Relaxed structures from a DFT study of Mo on Li's site in LiNbO3 (R3c)

They can include metastable forms and reference structures, such as a clean host or a free molecule. Learned potentials proposed many of the starting structures, and made any amorphous part.

A periodic cell (Li15MoNb16O48, charge +5), relaxed in HSE06:
80
Lattice="-5.1376 -8.8986 0 -10.2753 0 0 -5.1376 -2.9662 -9.2559" pbc="T T T"
Mo -5.131 -2.972 -9.172
Nb -17.827 -10.309 -8.544
Nb -12.976 -10.294 -8.537
Nb -15.432 -6.104 -8.54
Nb -10.274 -5.935 -8.504
O -9.382 -10.695 -7.769
O -14.836 -4.328 -7.767
O -6.604 -2.789 -7.761
O -9.248 -7.239 -7.651
O -11.92 -6.184 -7.655
O -6.762 -6.132 -7.655
O -11.855 -2.788 -7.657
O -14.499 -10.581 -7.611
O -17.314 -8.855 -7.61
O -12.21 -8.885 -7.65
O -14.425 -7.275 -7.609
O -9.663 -4.4 -7.648
Li -10.278 -8.893 -7.039
Li -12.828 -4.456 -7.033
Li -7.721 -4.46 -7.031
Li -15.407 -8.905 -6.802
Nb -12.847 -7.385 -6.188
Nb -7.732 -7.435 -6.19
Nb -10.254 -2.983 -6.188
Nb -5.139 -2.971 -6.09
O -16.026 -10.361 -5.336
O -10.948 -10.344 -5.315
O -13.854 -8.706 -5.341
O -8.736 -8.73 -5.334
O -16.372 -7.649 -5.33
O -11.206 -7.619 -5.291
O -13.472 -5.874 -5.328
O -8.352 -5.893 -5.298
O -11.275 -4.299 -5.302
O -6.114 -4.316 -5.304
O -8.628 -3.207 -5.328
O -13.759 -3.146 -5.311
Li -12.913 -10.383 -4.742
Li -17.946 -10.322 -4.731
Li -15.379 -5.994 -4.731
Li -10.275 -5.94 -4.702
Nb -15.408 -8.899 -3.899
Nb -10.369 -8.83 -3.936
Nb -7.723 -4.569 -3.938
Nb -12.732 -4.407 -3.935
O -11.923 -9.094 -2.966
O -6.78 -9.136 -3.033
O -14.787 -7.367 -3.026
O -9.665 -7.376 -2.995
O -6.72 -5.785 -2.96
O -11.831 -5.742 -2.99
O -9.332 -4.69 -2.99
O -4.182 -4.628 -3.012
O -7.043 -2.969 -3.018
O -12.182 -2.932 -2.964
O -9.256 -1.318 -3.032
O -4.18 -1.313 -3.013
Li -12.856 -7.395 -2.41
Li -7.716 -7.45 -2.426
Li -10.247 -2.966 -2.423
Li -5.132 -2.967 -2.324
Nb -4.987 -5.778 -1.741
Nb -7.648 -1.701 -1.744
Nb -2.78 -1.43 -1.739
Nb -10.271 -5.935 -1.644
O -13.763 -8.906 -0.668
O -8.327 -8.842 -0.717
O -5.96 -7.475 -0.655
O -11.309 -7.257 -0.715
O -13.77 -6.171 -0.708
O -8.622 -6.168 -0.704
O -5.746 -4.451 -0.706
O -10.903 -4.385 -0.709
O -8.737 -2.79 -0.715
O -3.568 -2.757 -0.716
O -6.116 -1.718 -0.707
O -11.107 -1.431 -0.656
Li -7.63 -4.433 -0.016
Li -2.626 -4.395 -0.034
Li -5.165 -0.077 -0.022

A periodic cell (Li15MoNb16O48, charge +4, net moment 1 μB), relaxed in HSE06:
80
Lattice="-5.1376 -8.8986 0 -10.2753 0 0 -5.1376 -2.9662 -9.2559" pbc="T T T"
Mo -10.265 -11.792 -9.168
Nb -17.815 -10.338 -8.582
Nb -15.467 -6.063 -8.582
Nb -12.985 -10.301 -8.534
Nb -10.276 -5.933 -8.517
O -9.36 -10.667 -7.78
O -14.861 -4.307 -7.795
O -6.663 -2.79 -7.754
O -12.225 -8.871 -7.666
O -9.253 -7.24 -7.662
O -11.915 -6.173 -7.661
O -6.784 -6.144 -7.669
O -9.66 -4.396 -7.664
O -11.847 -2.801 -7.665
O -14.523 -10.567 -7.62
O -17.33 -8.863 -7.641
O -14.432 -7.218 -7.63
Li -10.278 -8.878 -6.998
Li -12.846 -4.462 -7.033
Li -7.728 -4.458 -7.016
Li -15.42 -8.873 -6.828
Nb -12.842 -7.39 -6.199
Nb -7.733 -7.426 -6.203
Nb -10.261 -2.972 -6.2
Nb -5.148 -2.973 -6.12
O -13.86 -8.707 -5.36
O -8.736 -8.733 -5.357
O -16.367 -7.647 -5.353
O -16.04 -10.362 -5.339
O -10.938 -10.346 -5.329
O -11.209 -7.632 -5.316
O -13.478 -5.871 -5.344
O -8.342 -5.887 -5.314
O -11.275 -4.308 -5.324
O -6.12 -4.311 -5.318
O -13.769 -3.155 -5.341
O -8.635 -3.199 -5.345
Li -12.896 -10.375 -4.685
Li -17.964 -10.33 -4.681
Li -15.386 -5.995 -4.745
Li -10.263 -5.958 -4.708
Nb -12.731 -4.417 -3.959
Nb -15.41 -8.897 -3.912
Nb -10.323 -8.867 -3.917
Nb -7.716 -4.526 -3.925
O -11.908 -9.104 -2.995
O -6.773 -9.116 -3.045
O -14.792 -7.356 -3.044
O -9.658 -7.359 -3.019
O -6.724 -5.773 -2.972
O -11.843 -5.749 -3.004
O -9.343 -4.676 -3.006
O -4.194 -4.611 -3.03
O -12.191 -2.932 -3.011
O -7.067 -2.941 -3.039
O -9.258 -1.309 -3.047
O -4.127 -1.287 -3.013
Li -12.861 -7.429 -2.41
Li -7.72 -7.447 -2.421
Li -10.264 -2.929 -2.385
Li -5.122 -2.909 -2.336
Nb -4.986 -5.762 -1.758
Nb -10.264 -5.928 -1.66
Nb -7.673 -1.644 -1.691
Nb -2.665 -1.447 -1.662
O -13.652 -8.926 -0.696
O -8.331 -8.841 -0.721
O -5.996 -7.445 -0.664
O -11.288 -7.263 -0.736
O -13.772 -6.17 -0.734
O -8.628 -6.167 -0.716
O -10.915 -4.393 -0.725
O -5.752 -4.448 -0.709
O -8.711 -2.815 -0.724
O -3.56 -2.768 -0.724
O -6.091 -1.724 -0.723
O -11.131 -1.535 -0.717
Li -7.644 -4.431 -0.012
Li -2.63 -4.419 -0.01
Li -5.143 -0.09 -0.048

A periodic cell (Li15MoNb16O48, charge +3, net moment 2 μB), relaxed in HSE06:
80
Lattice="-5.1376 -8.8986 0 -10.2753 0 0 -5.1376 -2.9662 -9.2559" pbc="T T T"
Mo -10.325 -11.81 -9.144
Nb -17.827 -10.358 -8.596
Nb -15.438 -6.053 -8.559
Nb -12.949 -10.291 -8.549
Nb -10.277 -5.927 -8.519
O -9.374 -10.684 -7.773
O -14.806 -4.36 -7.765
O -12.209 -8.861 -7.659
O -9.261 -7.234 -7.66
O -11.917 -6.167 -7.663
O -6.774 -6.158 -7.665
O -9.657 -4.394 -7.663
O -11.845 -2.802 -7.662
O -6.702 -2.789 -7.72
O -14.505 -10.572 -7.642
O -17.353 -8.879 -7.643
O -14.422 -7.248 -7.631
Li -10.263 -8.889 -6.994
Li -12.843 -4.464 -7.011
Li -7.73 -4.463 -6.995
Li -15.424 -8.894 -6.846
Nb -12.835 -7.4 -6.198
Nb -7.727 -7.415 -6.204
Nb -10.264 -2.974 -6.203
Nb -5.143 -2.977 -6.133
O -16.036 -10.353 -5.35
O -13.847 -8.714 -5.352
O -8.73 -8.738 -5.358
O -16.362 -7.645 -5.351
O -10.925 -10.352 -5.335
O -11.2 -7.625 -5.317
O -13.474 -5.879 -5.347
O -8.341 -5.889 -5.326
O -11.281 -4.291 -5.323
O -6.123 -4.311 -5.322
O -13.77 -3.158 -5.334
O -8.634 -3.193 -5.346
Li -12.879 -10.379 -4.66
Li -17.956 -10.337 -4.69
Li -15.388 -5.982 -4.695
Li -10.259 -5.933 -4.697
Nb -15.406 -8.893 -3.911
Nb -10.299 -8.862 -3.92
Nb -7.703 -4.483 -3.911
Nb -12.771 -4.432 -3.931
O -11.896 -9.114 -3.023
O -6.771 -9.126 -3.044
O -14.785 -7.361 -3.046
O -9.641 -7.369 -3.011
O -11.845 -5.762 -3.009
O -6.725 -5.761 -2.99
O -9.353 -4.676 -3.019
O -4.198 -4.647 -3.04
O -12.193 -2.94 -3.001
O -7.08 -2.934 -3.033
O -9.263 -1.31 -3.044
O -4.132 -1.301 -3.016
Li -12.862 -7.44 -2.392
Li -7.688 -7.437 -2.393
Li -10.248 -2.941 -2.384
Li -5.15 -2.933 -2.334
Nb -10.262 -5.911 -1.657
Nb -5.034 -5.807 -1.69
Nb -2.667 -1.459 -1.659
Nb -7.693 -1.556 -1.639
O -13.552 -8.87 -0.751
O -8.324 -8.837 -0.734
O -11.273 -7.254 -0.729
O -6.045 -7.313 -0.716
O -13.77 -6.139 -0.72
O -8.636 -6.138 -0.712
O -10.912 -4.393 -0.724
O -5.758 -4.412 -0.718
O -8.72 -2.805 -0.73
O -3.564 -2.774 -0.718
O -6.085 -1.708 -0.718
O -11.171 -1.572 -0.688
Li -7.652 -4.411 -0.025
Li -2.615 -4.42 -0.001
Li -5.122 -0.067 -0.032

A periodic cell (Li15MoNb16O48, charge +2, net moment 3 μB), relaxed in HSE06:
80
Lattice="-5.1376 -8.8986 0 -10.2753 0 0 -5.1376 -2.9662 -9.2559" pbc="T T T"
Mo -5.131 -2.956 -9.108
Nb -17.874 -10.335 -8.568
Nb -12.912 -10.301 -8.57
Nb -15.426 -6.025 -8.567
Nb -10.27 -5.923 -8.532
O -14.484 -10.587 -7.66
O -9.357 -10.586 -7.72
O -12.205 -8.866 -7.654
O -17.325 -8.845 -7.65
O -14.414 -7.249 -7.652
O -9.254 -7.226 -7.663
O -11.91 -6.162 -7.668
O -6.762 -6.132 -7.664
O -14.76 -4.383 -7.719
O -9.652 -4.396 -7.66
O -11.848 -2.779 -7.66
O -6.689 -2.805 -7.716
Li -10.258 -8.873 -6.977
Li -12.821 -4.454 -6.984
Li -7.724 -4.447 -6.984
Li -15.401 -8.892 -6.881
Nb -12.831 -7.395 -6.207
Nb -7.712 -7.401 -6.207
Nb -10.269 -2.965 -6.207
Nb -5.133 -2.956 -6.135
O -16.036 -10.338 -5.356
O -13.846 -8.707 -5.356
O -8.717 -8.717 -5.357
O -13.473 -5.876 -5.355
O -10.927 -10.337 -5.331
O -16.355 -7.619 -5.343
O -11.198 -7.62 -5.326
O -8.336 -5.869 -5.337
O -11.285 -4.278 -5.337
O -6.117 -4.286 -5.324
O -8.633 -3.176 -5.347
O -13.768 -3.144 -5.321
Li -12.87 -10.367 -4.659
Li -17.957 -10.337 -4.671
Li -15.385 -5.95 -4.667
Li -10.266 -5.918 -4.688
Nb -15.405 -8.887 -3.908
Nb -10.283 -8.866 -3.911
Nb -7.71 -4.464 -3.909
Nb -12.808 -4.434 -3.912
O -11.897 -9.098 -3.022
O -6.771 -9.119 -3.049
O -14.78 -7.365 -3.039
O -9.629 -7.363 -3.015
O -11.84 -5.76 -3.015
O -6.72 -5.748 -3.01
O -9.347 -4.655 -3.021
O -4.199 -4.663 -3.036
O -12.199 -2.937 -3.012
O -7.068 -2.919 -3.032
O -9.262 -1.301 -3.043
O -4.134 -1.301 -3.032
Li -12.857 -7.419 -2.367
Li -7.67 -7.43 -2.37
Li -10.263 -2.931 -2.362
Li -5.131 -2.955 -2.348
Nb -10.269 -5.92 -1.638
Nb -5.086 -5.864 -1.641
Nb -7.679 -1.539 -1.642
Nb -2.636 -1.459 -1.641
O -13.511 -8.864 -0.734
O -8.342 -8.84 -0.737
O -6.105 -7.262 -0.733
O -11.268 -7.237 -0.718
O -13.768 -6.135 -0.723
O -8.641 -6.123 -0.705
O -10.912 -4.403 -0.717
O -5.762 -4.403 -0.724
O -8.714 -2.792 -0.735
O -3.576 -2.777 -0.727
O -6.077 -1.693 -0.717
O -11.204 -1.644 -0.728
Li -7.668 -4.411 -0.021
Li -2.598 -4.417 -0.017
Li -5.124 -0.023 -0.018

A periodic cell (Li15MoNb16O48, charge +1, net moment 2 μB), relaxed in HSE06:
80
Lattice="-5.1376 -8.8986 0 -10.2753 0 0 -5.1376 -2.9662 -9.2559" pbc="T T T"
Mo -5.136 -2.954 -8.927
Nb -17.865 -10.323 -8.575
Nb -12.918 -10.308 -8.578
Nb -15.419 -6.032 -8.576
Nb -10.268 -5.921 -8.532
O -14.515 -10.569 -7.678
O -9.309 -10.472 -7.665
O -12.21 -8.868 -7.665
O -17.294 -8.829 -7.664
O -14.412 -7.282 -7.67
O -9.249 -7.223 -7.665
O -11.908 -6.168 -7.669
O -6.759 -6.137 -7.674
O -14.691 -4.479 -7.658
O -9.655 -4.393 -7.659
O -11.846 -2.775 -7.667
O -6.813 -2.825 -7.653
Li -15.396 -8.897 -6.898
Li -10.268 -8.848 -6.935
Li -12.793 -4.456 -6.935
Li -7.739 -4.475 -6.932
Nb -5.136 -2.955 -6.274
Nb -12.841 -7.402 -6.212
Nb -7.7 -7.404 -6.211
Nb -10.266 -2.951 -6.214
O -16.045 -10.327 -5.351
O -13.847 -8.721 -5.35
O -8.339 -5.877 -5.358
O -11.279 -4.269 -5.356
O -10.906 -10.31 -5.343
O -8.696 -8.712 -5.35
O -16.342 -7.613 -5.335
O -11.203 -7.618 -5.346
O -13.477 -5.897 -5.349
O -6.156 -4.282 -5.331
O -13.758 -3.184 -5.331
O -8.649 -3.162 -5.337
Li -17.981 -10.359 -4.675
Li -12.84 -10.375 -4.667
Li -15.393 -5.915 -4.668
Li -10.268 -5.914 -4.674
Nb -15.404 -8.886 -3.907
Nb -10.302 -8.918 -3.938
Nb -7.649 -4.452 -3.937
Nb -12.843 -4.388 -3.942
O -11.837 -5.732 -3.051
O -9.328 -4.675 -3.054
O -11.913 -9.105 -3.015
O -6.769 -9.112 -3.039
O -14.772 -7.37 -3.028
O -9.653 -7.377 -3.045
O -6.71 -5.763 -3.005
O -4.201 -4.669 -3.032
O -12.194 -2.92 -3.007
O -7.069 -2.921 -3.023
O -9.267 -1.303 -3.035
O -4.129 -1.301 -3.03
Li -12.838 -7.38 -2.382
Li -7.701 -7.429 -2.38
Li -10.24 -2.965 -2.383
Li -5.13 -2.958 -2.357
Nb -10.267 -5.915 -1.699
Nb -5.092 -5.887 -1.627
Nb -7.699 -1.513 -1.621
Nb -2.609 -1.454 -1.623
O -11.289 -7.227 -0.754
O -8.717 -2.806 -0.752
O -13.536 -8.882 -0.682
O -8.355 -8.835 -0.749
O -6.088 -7.271 -0.694
O -13.758 -6.128 -0.735
O -8.646 -6.14 -0.735
O -10.901 -4.397 -0.747
O -5.759 -4.405 -0.722
O -3.573 -2.774 -0.724
O -6.085 -1.69 -0.71
O -11.207 -1.616 -0.687
Li -10.268 -8.9 -0.019
Li -7.676 -4.428 -0.025
Li -2.581 -4.42 -0.022

A periodic cell (Li15MoNb16O48, net moment 1 μB), relaxed in HSE06:
80
Lattice="-5.1376 -8.8986 0 -10.2753 0 0 -5.1376 -2.9662 -9.2559" pbc="T T T"
Li -17.959 -7.446 -9.252
Mo -10.279 -11.703 -8.925
Nb -18.124 -10.464 -8.633
Nb -12.659 -10.389 -8.629
Nb -15.409 -5.974 -8.558
Nb -10.284 -5.922 -8.546
O -14.455 -10.666 -7.655
O -12.167 -8.883 -7.661
O -17.43 -8.811 -7.656
O -14.411 -7.244 -7.66
O -11.926 -6.169 -7.687
O -6.742 -6.116 -7.662
O -14.691 -4.379 -7.689
O -9.674 -4.415 -7.671
O -11.928 -2.771 -7.677
O -9.297 -7.205 -7.646
O -9.464 -10.432 -7.492
O -6.738 -2.938 -7.532
Li -15.429 -8.942 -7.049
Li -10.291 -8.796 -6.876
Li -7.764 -4.52 -6.931
Li -12.796 -4.449 -6.948
Nb -7.67 -7.51 -6.28
Nb -10.223 -2.854 -6.324
Nb -12.841 -7.42 -6.227
Nb -5.172 -2.944 -6.123
O -16.06 -10.31 -5.374
O -13.834 -8.735 -5.369
O -16.331 -7.623 -5.353
O -13.459 -5.902 -5.361
O -8.311 -5.882 -5.367
O -11.3 -4.258 -5.373
O -8.724 -8.702 -5.304
O -11.2 -7.633 -5.339
O -6.096 -4.312 -5.255
O -13.776 -3.151 -5.295
O -8.674 -3.197 -5.333
O -10.962 -10.354 -5.221
Li -17.971 -10.35 -4.665
Li -15.362 -5.95 -4.69
Li -10.246 -5.911 -4.723
Li -7.751 -1.51 -4.648
Nb -7.744 -4.525 -3.964
Nb -12.705 -4.406 -3.982
Nb -15.406 -8.884 -3.928
Nb -10.286 -8.87 -3.883
O -6.765 -9.108 -3.05
O -14.754 -7.358 -3.084
O -4.173 -4.653 -3.072
O -9.276 -1.319 -3.074
O -11.911 -9.075 -3.001
O -9.642 -7.36 -2.991
O -6.72 -5.764 -3.006
O -11.833 -5.743 -3.028
O -9.345 -4.675 -3.026
O -12.166 -2.912 -3
O -7.102 -2.926 -3.048
O -4.124 -1.286 -3.002
Li -12.848 -7.396 -2.374
Li -7.681 -7.422 -2.37
Li -10.226 -2.985 -2.371
Li -5.131 -2.937 -2.399
Nb -5.051 -5.792 -1.731
Nb -7.681 -1.566 -1.675
Nb -10.265 -5.946 -1.569
Nb -2.58 -1.472 -1.611
O -13.576 -8.878 -0.809
O -6.056 -7.232 -0.823
O -13.753 -6.106 -0.762
O -5.762 -4.377 -0.758
O -8.317 -8.836 -0.746
O -11.289 -7.206 -0.687
O -8.652 -6.139 -0.677
O -10.898 -4.352 -0.719
O -8.716 -2.806 -0.746
O -3.542 -2.78 -0.716
O -6.083 -1.676 -0.734
O -11.178 -1.55 -0.663
Li -10.256 -8.842 -0.009
Li -7.683 -4.457 -0.027

A periodic cell (Li15MoNb16O48, charge -1), relaxed in HSE06:
80
Lattice="-5.1376 -8.8986 0 -10.2753 0 0 -5.1376 -2.9662 -9.2559" pbc="T T T"
Mo -5.124 -2.961 -8.869
Nb -18.151 -10.513 -8.629
Nb -12.611 -10.463 -8.638
Nb -10.266 -5.928 -8.559
Nb -15.427 -5.71 -8.622
O -14.447 -10.682 -7.656
O -12.175 -8.938 -7.675
O -17.411 -8.828 -7.659
O -14.344 -7.186 -7.667
O -9.263 -7.207 -7.67
O -11.88 -6.172 -7.677
O -6.712 -6.081 -7.68
O -9.665 -4.424 -7.669
O -11.913 -2.774 -7.668
O -9.488 -10.415 -7.513
O -14.537 -4.361 -7.51
O -6.762 -3.016 -7.514
Li -15.396 -8.894 -7.19
Li -10.316 -8.777 -6.907
Li -12.699 -4.469 -6.911
Li -7.781 -4.549 -6.911
Nb -7.633 -7.519 -6.313
Nb -12.958 -7.412 -6.306
Nb -10.209 -2.843 -6.318
Nb -5.126 -2.966 -6.135
O -16.069 -10.322 -5.365
O -13.848 -8.759 -5.375
O -11.21 -7.654 -5.376
O -16.313 -7.613 -5.358
O -8.3 -5.877 -5.378
O -11.294 -4.266 -5.374
O -8.704 -8.685 -5.33
O -13.442 -5.91 -5.329
O -8.668 -3.2 -5.322
O -10.954 -10.361 -5.239
O -6.08 -4.305 -5.226
O -13.762 -3.117 -5.227
Li -7.711 -10.322 -4.671
Li -15.351 -5.937 -4.666
Li -10.262 -5.934 -4.742
Li -7.731 -1.518 -4.675
Nb -10.344 -8.81 -3.972
Nb -7.739 -4.559 -3.973
Nb -12.7 -4.417 -3.974
Nb -15.402 -8.892 -3.936
O -6.778 -9.095 -3.082
O -14.742 -7.38 -3.076
O -4.165 -4.686 -3.053
O -9.281 -1.33 -3.076
O -11.926 -9.086 -3.009
O -9.657 -7.363 -3.025
O -6.714 -5.79 -2.998
O -11.82 -5.746 -3.016
O -9.329 -4.685 -3.019
O -12.158 -2.927 -2.993
O -7.09 -2.941 -3.05
O -4.129 -1.271 -3.049
Li -5.126 -2.961 -2.47
Li -12.826 -7.395 -2.353
Li -7.725 -7.423 -2.375
Li -10.237 -2.995 -2.357
Nb -5.059 -5.828 -1.704
Nb -7.659 -1.584 -1.702
Nb -2.67 -1.466 -1.692
Nb -10.267 -5.933 -1.537
O -13.567 -8.919 -0.786
O -8.349 -8.842 -0.754
O -6.005 -7.307 -0.793
O -8.718 -2.814 -0.763
O -3.56 -2.796 -0.753
O -11.213 -1.551 -0.775
O -11.3 -7.23 -0.692
O -8.629 -6.185 -0.69
O -13.751 -6.137 -0.747
O -10.874 -4.385 -0.702
O -5.774 -4.418 -0.743
O -6.076 -1.687 -0.74
Li -10.264 -8.825 -0.007
Li -12.772 -4.486 -0.009
Li -7.762 -4.478 0

A periodic cell (Li15MoNb16O48, charge +1), relaxed in HSE06:
80
Lattice="-5.1376 -8.8986 0 -10.2753 0 0 -5.1376 -2.9662 -9.2559" pbc="T T T"
Li -17.974 -7.45 -9.244
Mo -10.311 -11.649 -8.963
Nb -18.097 -10.469 -8.642
Nb -12.682 -10.385 -8.618
Nb -15.413 -5.975 -8.558
Nb -10.288 -5.924 -8.543
O -14.449 -10.659 -7.663
O -12.161 -8.883 -7.67
O -17.454 -8.843 -7.672
O -11.925 -6.167 -7.683
O -6.746 -6.131 -7.661
O -9.67 -4.41 -7.673
O -14.728 -4.323 -7.739
O -11.929 -2.781 -7.687
O -14.41 -7.222 -7.649
O -9.297 -7.212 -7.65
O -9.494 -10.511 -7.536
O -6.714 -2.9 -7.515
Li -15.437 -8.94 -7.034
Li -12.813 -4.45 -6.968
Li -10.288 -8.815 -6.877
Li -7.755 -4.525 -6.941
Nb -7.688 -7.504 -6.274
Nb -10.203 -2.866 -6.319
Nb -12.833 -7.416 -6.22
Nb -5.189 -2.977 -6.058
O -16.047 -10.323 -5.383
O -13.831 -8.732 -5.373
O -16.341 -7.647 -5.373
O -13.451 -5.894 -5.357
O -8.313 -5.896 -5.355
O -11.288 -4.261 -5.366
O -8.736 -8.719 -5.319
O -11.194 -7.64 -5.332
O -8.658 -3.207 -5.339
O -13.771 -3.149 -5.309
O -10.958 -10.377 -5.201
O -6.096 -4.356 -5.247
Li -17.96 -10.344 -4.669
Li -15.361 -5.992 -4.709
Li -10.24 -5.924 -4.723
Li -7.755 -1.504 -4.637
Nb -12.676 -4.407 -3.99
Nb -15.404 -8.885 -3.932
Nb -10.278 -8.859 -3.874
Nb -7.752 -4.528 -3.939
O -6.76 -9.114 -3.056
O -14.767 -7.345 -3.103
O -4.176 -4.629 -3.072
O -9.271 -1.317 -3.079
O -11.902 -9.081 -3.005
O -9.641 -7.353 -2.975
O -6.732 -5.773 -2.985
O -11.84 -5.744 -3.02
O -9.358 -4.678 -3.024
O -12.159 -2.914 -2.997
O -7.107 -2.934 -3.044
O -4.113 -1.277 -2.985
Li -12.863 -7.414 -2.383
Li -7.677 -7.434 -2.373
Li -10.213 -2.979 -2.379
Li -5.135 -2.903 -2.375
Nb -5.03 -5.748 -1.772
Nb -7.689 -1.558 -1.673
Nb -10.265 -5.936 -1.559
Nb -2.578 -1.468 -1.617
O -13.571 -8.847 -0.836
O -6.027 -7.278 -0.812
O -13.783 -6.118 -0.76
O -5.762 -4.375 -0.758
O -8.301 -8.828 -0.745
O -11.292 -7.198 -0.672
O -8.658 -6.128 -0.665
O -10.9 -4.331 -0.719
O -8.721 -2.793 -0.745
O -3.53 -2.773 -0.713
O -6.084 -1.681 -0.737
O -11.167 -1.481 -0.614
Li -10.248 -8.855 -0.015
Li -7.676 -4.445 -0.026

A periodic cell (Li15MoNb16O48, charge +5), relaxed in DD-RSH-CAM:
80
Lattice="-5.1376 -8.8986 0 -10.2753 0 0 -5.1376 -2.9662 -9.2559" pbc="T T T"
Mo -5.132 -2.971 -9.178
Nb -17.83 -10.31 -8.545
Nb -12.975 -10.295 -8.538
Nb -15.43 -6.1 -8.541
Nb -10.274 -5.935 -8.504
O -9.376 -10.713 -7.776
O -14.855 -4.325 -7.774
O -6.592 -2.773 -7.768
O -12.234 -8.884 -7.654
O -11.903 -6.203 -7.65
O -6.75 -6.153 -7.658
O -11.845 -2.768 -7.66
O -14.475 -10.603 -7.601
O -17.346 -8.864 -7.6
O -14.416 -7.243 -7.599
O -9.239 -7.215 -7.646
O -9.688 -4.403 -7.645
Li -10.284 -8.885 -7.045
Li -12.82 -4.454 -7.042
Li -7.723 -4.469 -7.04
Li -15.407 -8.904 -6.799
Nb -12.851 -7.383 -6.189
Nb -7.732 -7.44 -6.19
Nb -10.249 -2.979 -6.19
Nb -5.139 -2.971 -6.099
O -16.006 -10.362 -5.337
O -10.926 -10.351 -5.309
O -13.861 -8.688 -5.341
O -8.74 -8.709 -5.328
O -16.382 -7.664 -5.331
O -11.216 -7.638 -5.291
O -13.45 -5.882 -5.324
O -8.331 -5.894 -5.297
O -11.285 -4.28 -5.301
O -6.12 -4.293 -5.3
O -13.776 -3.162 -5.304
O -8.646 -3.222 -5.323
Li -12.918 -10.385 -4.753
Li -17.945 -10.318 -4.742
Li -15.375 -5.996 -4.744
Li -10.275 -5.939 -4.711
Nb -15.409 -8.899 -3.906
Nb -10.381 -8.829 -3.936
Nb -7.719 -4.58 -3.938
Nb -12.725 -4.397 -3.936
O -11.917 -9.107 -2.965
O -6.766 -9.147 -3.033
O -14.805 -7.374 -3.027
O -9.691 -7.38 -2.99
O -6.712 -5.773 -2.961
O -11.82 -5.719 -2.987
O -9.317 -4.712 -2.987
O -4.17 -4.646 -3.005
O -7.066 -2.97 -3.009
O -12.197 -2.931 -2.965
O -9.254 -1.299 -3.032
O -4.171 -1.294 -3.005
Li -12.853 -7.392 -2.43
Li -7.72 -7.448 -2.444
Li -10.246 -2.969 -2.44
Li -5.132 -2.967 -2.328
Nb -4.975 -5.779 -1.741
Nb -7.655 -1.71 -1.743
Nb -2.785 -1.419 -1.739
Nb -10.272 -5.934 -1.64
O -8.316 -8.841 -0.721
O -11.321 -7.235 -0.709
O -13.775 -6.182 -0.713
O -8.635 -6.19 -0.699
O -5.723 -4.457 -0.703
O -10.878 -4.385 -0.703
O -8.743 -2.781 -0.719
O -3.571 -2.735 -0.711
O -6.133 -1.733 -0.703
O -13.776 -8.914 -0.646
O -5.948 -7.482 -0.634
O -11.106 -1.415 -0.634
Li -7.619 -4.438 -0.02
Li -2.627 -4.384 -0.035
Li -5.174 -0.084 -0.025

A periodic cell (Li15MoNb16O48, charge +4, net moment 1 μB), relaxed in DD-RSH-CAM:
80
Lattice="-5.1376 -8.8986 0 -10.2753 0 0 -5.1376 -2.9662 -9.2559" pbc="T T T"
Mo -10.266 -11.792 -9.168
Nb -17.816 -10.337 -8.584
Nb -15.465 -6.06 -8.584
Nb -12.986 -10.303 -8.535
Nb -10.277 -5.932 -8.518
O -9.354 -10.688 -7.791
O -14.884 -4.301 -7.801
O -6.653 -2.776 -7.76
O -12.248 -8.875 -7.667
O -9.245 -7.217 -7.659
O -11.899 -6.19 -7.659
O -6.77 -6.161 -7.67
O -9.683 -4.401 -7.661
O -11.839 -2.779 -7.665
O -14.504 -10.586 -7.614
O -17.356 -8.87 -7.638
O -14.424 -7.19 -7.627
Li -10.28 -8.872 -7.005
Li -12.839 -4.46 -7.041
Li -7.731 -4.463 -7.024
Li -15.421 -8.872 -6.831
Nb -12.842 -7.39 -6.198
Nb -7.733 -7.425 -6.202
Nb -10.26 -2.973 -6.199
Nb -5.148 -2.975 -6.119
O -13.867 -8.688 -5.36
O -8.742 -8.71 -5.353
O -16.378 -7.662 -5.355
O -16.019 -10.364 -5.339
O -10.916 -10.351 -5.325
O -11.223 -7.648 -5.312
O -13.455 -5.876 -5.339
O -8.321 -5.891 -5.308
O -11.283 -4.287 -5.317
O -6.127 -4.291 -5.313
O -13.784 -3.172 -5.337
O -8.65 -3.216 -5.341
Li -15.383 -5.997 -4.756
Li -12.899 -10.376 -4.692
Li -17.963 -10.327 -4.689
Li -10.262 -5.958 -4.717
Nb -12.73 -4.415 -3.954
Nb -15.41 -8.896 -3.914
Nb -10.324 -8.867 -3.914
Nb -7.715 -4.526 -3.92
O -11.895 -9.118 -2.993
O -6.761 -9.128 -3.046
O -14.809 -7.36 -3.046
O -9.68 -7.363 -3.015
O -6.716 -5.756 -2.97
O -11.833 -5.727 -3.001
O -9.329 -4.696 -3.001
O -4.18 -4.631 -3.022
O -12.209 -2.934 -3.009
O -7.093 -2.944 -3.03
O -9.253 -1.29 -3.048
O -4.118 -1.265 -3.008
Li -12.86 -7.429 -2.422
Li -7.72 -7.447 -2.433
Li -10.264 -2.927 -2.396
Li -5.122 -2.906 -2.341
Nb -4.982 -5.768 -1.758
Nb -10.263 -5.929 -1.659
Nb -7.681 -1.641 -1.687
Nb -2.664 -1.441 -1.661
O -13.654 -8.934 -0.687
O -8.318 -8.844 -0.721
O -5.987 -7.452 -0.654
O -11.298 -7.243 -0.733
O -13.78 -6.183 -0.738
O -8.641 -6.187 -0.713
O -5.728 -4.455 -0.708
O -10.892 -4.396 -0.721
O -8.718 -2.801 -0.727
O -3.564 -2.744 -0.722
O -6.109 -1.739 -0.721
O -11.138 -1.533 -0.712
Li -5.147 -0.095 -0.054
Li -7.639 -4.431 -0.019
Li -2.632 -4.414 -0.015
